Ta3V2W (Cm)

This crystal was modelled from V5W (C2/m) by replacing 60% of the V by Ta in an ordered pattern.

VASP relaxed the cell in r2SCAN, with PBE PAW potentials (V_sv, Ta_pv, W_sv), a 500 eV cutoff, Gaussian smearing of 0.1 eV. A copy was also relaxed with PBEsol (GPAW) and the machine-learned potential PET-OMat-S.

Computing times, on virtual CPUs of a shared AMD EPYC server
Method | k-points | One run
r2SCAN (VASP) | 12×12×6 | not given
r2SCAN (GPAW) | 12×12×6 | 16 min on 8 CPUs
PBEsol (GPAW) | 12×12×6 | 5.3 min on 8 CPUs
mBEEF (VASP) | 12×12×6 | not given
PET-OMat-S | n/a | under 1 s on 1 CPU
One run is the wall time to compute the 6-atom cell from scratch, at fixed geometry with those k-points, plus any analysis of its bands, orbitals and charges, which differs between methods.

The density of states is a broadened average over interpolated bands, and can be 20% or more from the value at the Fermi level itself.

Property | r2SCAN | PBEsol | PET-OMat-S
Formation energy (eV/atom) | −0.003 | 0.001 | −0.001
Volume per atom (Å³) | 16.18 | 15.85 | 16.36
Bulk modulus (GPa) | n/a | n/a | 192
Density of states within 0.4 eV of E_F (states/eV per atom) | 1.22 | 1.24 | n/a

It has no band gap in r2SCAN, and the states at the Fermi level are mainly V d and Ta d.

At 0 K, PET-OMat-S finds no imaginary vibration in a supercell of 48 atoms. Its r2SCAN energy of mixing from V5W and Ta5W in the C2/m structure is +27 meV/atom.

data_Ta3V2W
_symmetry_space_group_name_H-M 'Cm'
_symmetry_Int_Tables_number 8
_cell_length_a 10.139
_cell_length_b 3.179
_cell_length_c 6.353
_cell_angle_alpha 90
_cell_angle_beta 108.53
_cell_angle_gamma 90
loop_
_atom_site_label
_atom_site_fract_x
_atom_site_fract_y
_atom_site_fract_z
V1 0.9927 0 0.0027
V2 0.3422 0 0.1709
Ta1 0.6648 0 0.8413
Ta2 0.3409 0 0.6716
Ta3 0.6623 0 0.3219
W1 0.9971 0 0.4916